Relaxed structures: Si5C2Ge3

In Si5C2Ge3 at 4 GPa, every Si atom was replaced by Sn or Pb. Each began in the structure of Si5C2Ge3, and the atoms and the lattice relaxed at 4 GPa within its symmetry.

Si5C2Ge3 (R3m), at 4 GPa, relaxed in optB86b-vdW (VASP):
{"group": "R3m", "cell": {"a": 3.534, "c": 45.03}, "sites": [["C", "3a", 0, 0, 0.3485], ["C", "3a", 0, 0, 0.5525], ["Ge", "3a", 0, 0, 0.1551], ["Ge", "3a", 0, 0, 0.747], ["Ge", "3a", 0, 0, 0.9512], ["Si", "3a", 0, 0, 0.0037], ["Si", "3a", 0, 0, 0.2078], ["Si", "3a", 0, 0, 0.3906], ["Si", "3a", 0, 0, 0.5947], ["Si", "3a", 0, 0, 0.799]]}

Sn5C2Ge3 (R3m), at 4 GPa, relaxed in r2SCAN (our DFT code):
{"group": "R3m", "cell": {"a": 3.95, "c": 49.5}, "sites": [["C", "3a", 0, 0, 0.3484], ["C", "3a", 0, 0, 0.5518], ["Ge", "3a", 0, 0, 0.1542], ["Ge", "3a", 0, 0, 0.7475], ["Ge", "3a", 0, 0, 0.9508], ["Sn", "3a", 0, 0, 0.0031], ["Sn", "3a", 0, 0, 0.2067], ["Sn", "3a", 0, 0, 0.3924], ["Sn", "3a", 0, 0, 0.5959], ["Sn", "3a", 0, 0, 0.7993]]}

Sn5C2Ge3 (R3m), at 4 GPa, relaxed in PBEsol (our DFT code):
{"group": "R3m", "cell": {"a": 3.919, "c": 49.628}, "sites": [["C", "3a", 0, 0, 0.3482], ["C", "3a", 0, 0, 0.5516], ["Ge", "3a", 0, 0, 0.1546], ["Ge", "3a", 0, 0, 0.7476], ["Ge", "3a", 0, 0, 0.9512], ["Sn", "3a", 0, 0, 0.0034], ["Sn", "3a", 0, 0, 0.2069], ["Sn", "3a", 0, 0, 0.392], ["Sn", "3a", 0, 0, 0.5955], ["Sn", "3a", 0, 0, 0.7991]]}

Sn5C2Ge3 (R3m), at 4 GPa, relaxed in r2SCAN+SOC (our DFT code):
{"group": "R3m", "cell": {"a": 3.949, "c": 49.482}, "sites": [["C", "3a", 0, 0, 0.4482], ["C", "3a", 0, 0, 0.6516], ["Ge", "3a", 0, 0, 0.0492], ["Ge", "3a", 0, 0, 0.2525], ["Ge", "3a", 0, 0, 0.8458], ["Sn", "3a", 0, 0, 0.2007], ["Sn", "3a", 0, 0, 0.4041], ["Sn", "3a", 0, 0, 0.6076], ["Sn", "3a", 0, 0, 0.7933], ["Sn", "3a", 0, 0, 0.9969]]}

Sn5C2Ge3 (R3m), at 4 GPa, relaxed in HSE06 (our DFT code):
{"group": "R3m", "cell": {"a": 3.941, "c": 49.461}, "sites": [["C", "3a", 0, 0, 0.3484], ["C", "3a", 0, 0, 0.5518], ["Ge", "3a", 0, 0, 0.1542], ["Ge", "3a", 0, 0, 0.7474], ["Ge", "3a", 0, 0, 0.9508], ["Sn", "3a", 0, 0, 0.0031], ["Sn", "3a", 0, 0, 0.2067], ["Sn", "3a", 0, 0, 0.3923], ["Sn", "3a", 0, 0, 0.5959], ["Sn", "3a", 0, 0, 0.7993]]}

Pb5C2Ge3 (R3m), at 4 GPa, relaxed in r2SCAN (our DFT code):
{"group": "R3m", "cell": {"a": 4.079, "c": 51.731}, "sites": [["C", "3a", 0, 0, 0.4485], ["C", "3a", 0, 0, 0.6514], ["Ge", "3a", 0, 0, 0.0488], ["Ge", "3a", 0, 0, 0.2522], ["Ge", "3a", 0, 0, 0.8458], ["Pb", "3a", 0, 0, 0.201], ["Pb", "3a", 0, 0, 0.4046], ["Pb", "3a", 0, 0, 0.6076], ["Pb", "3a", 0, 0, 0.7935], ["Pb", "3a", 0, 0, 0.9965]]}

Pb5C2Ge3 (R3m), at 4 GPa, relaxed in PBEsol (our DFT code):
{"group": "R3m", "cell": {"a": 4.041, "c": 51.898}, "sites": [["C", "3a", 0, 0, 0.4485], ["C", "3a", 0, 0, 0.6516], ["Ge", "3a", 0, 0, 0.0485], ["Ge", "3a", 0, 0, 0.252], ["Ge", "3a", 0, 0, 0.8452], ["Pb", "3a", 0, 0, 0.2012], ["Pb", "3a", 0, 0, 0.405], ["Pb", "3a", 0, 0, 0.6082], ["Pb", "3a", 0, 0, 0.7932], ["Pb", "3a", 0, 0, 0.9966]]}

Pb5C2Ge3 (R3m), at 4 GPa, relaxed in optPBE-vdW (VASP):
{"group": "R3m", "cell": {"a": 4.121, "c": 52.836}, "sites": [["C", "3a", 0, 0, 0.3484], ["C", "3a", 0, 0, 0.5515], ["Ge", "3a", 0, 0, 0.1547], ["Ge", "3a", 0, 0, 0.748], ["Ge", "3a", 0, 0, 0.9514], ["Pb", "3a", 0, 0, 0.0034], ["Pb", "3a", 0, 0, 0.2068], ["Pb", "3a", 0, 0, 0.3918], ["Pb", "3a", 0, 0, 0.5951], ["Pb", "3a", 0, 0, 0.7989]]}

Pb5C2Ge3 (R3m), at 4 GPa, relaxed in optB86b-vdW (VASP):
{"group": "R3m", "cell": {"a": 4.086, "c": 52.712}, "sites": [["C", "3a", 0, 0, 0.4486], ["C", "3a", 0, 0, 0.6519], ["Ge", "3a", 0, 0, 0.0484], ["Ge", "3a", 0, 0, 0.2519], ["Ge", "3a", 0, 0, 0.845], ["Pb", "3a", 0, 0, 0.2012], ["Pb", "3a", 0, 0, 0.405], ["Pb", "3a", 0, 0, 0.6084], ["Pb", "3a", 0, 0, 0.793], ["Pb", "3a", 0, 0, 0.9966]]}

Pb5C2Ge3 (R3m), at 4 GPa, relaxed in r2SCAN+SOC (our DFT code):
{"group": "R3m", "cell": {"a": 4.074, "c": 51.548}, "sites": [["C", "3a", 0, 0, 0.4485], ["C", "3a", 0, 0, 0.6515], ["Ge", "3a", 0, 0, 0.0488], ["Ge", "3a", 0, 0, 0.2522], ["Ge", "3a", 0, 0, 0.8458], ["Pb", "3a", 0, 0, 0.2009], ["Pb", "3a", 0, 0, 0.4045], ["Pb", "3a", 0, 0, 0.6076], ["Pb", "3a", 0, 0, 0.7935], ["Pb", "3a", 0, 0, 0.9966]]}

Pb5C2Ge3 (R3m), at 4 GPa, relaxed in HSE06 (our DFT code):
{"group": "R3m", "cell": {"a": 4.068, "c": 51.477}, "sites": [["C", "3a", 0, 0, 0.3486], ["C", "3a", 0, 0, 0.5515], ["Ge", "3a", 0, 0, 0.154], ["Ge", "3a", 0, 0, 0.7478], ["Ge", "3a", 0, 0, 0.9512], ["Pb", "3a", 0, 0, 0.0036], ["Pb", "3a", 0, 0, 0.2064], ["Pb", "3a", 0, 0, 0.3925], ["Pb", "3a", 0, 0, 0.5953], ["Pb", "3a", 0, 0, 0.799]]}

Pb5C2Ge3 (R3m), at 4 GPa, relaxed in HSE12s (our DFT code):
{"group": "R3m", "cell": {"a": 4.064, "c": 51.36}, "sites": [["C", "3a", 0, 0, 0.3486], ["C", "3a", 0, 0, 0.5515], ["Ge", "3a", 0, 0, 0.154], ["Ge", "3a", 0, 0, 0.7478], ["Ge", "3a", 0, 0, 0.9512], ["Pb", "3a", 0, 0, 0.0036], ["Pb", "3a", 0, 0, 0.2064], ["Pb", "3a", 0, 0, 0.3925], ["Pb", "3a", 0, 0, 0.5954], ["Pb", "3a", 0, 0, 0.7991]]}

Pb5C2Ge3 (R3m), at 4 GPa, relaxed in LDA (CP2K):
{"group": "R3m", "cell": {"a": 3.977, "c": 50.128}, "sites": [["C", "3a", 0, 0, 0.4484], ["C", "3a", 0, 0, 0.6513], ["Ge", "3a", 0, 0, 0.049], ["Ge", "3a", 0, 0, 0.2523], ["Ge", "3a", 0, 0, 0.8461], ["Pb", "3a", 0, 0, 0.2008], ["Pb", "3a", 0, 0, 0.4042], ["Pb", "3a", 0, 0, 0.6072], ["Pb", "3a", 0, 0, 0.7939], ["Pb", "3a", 0, 0, 0.9968]]}
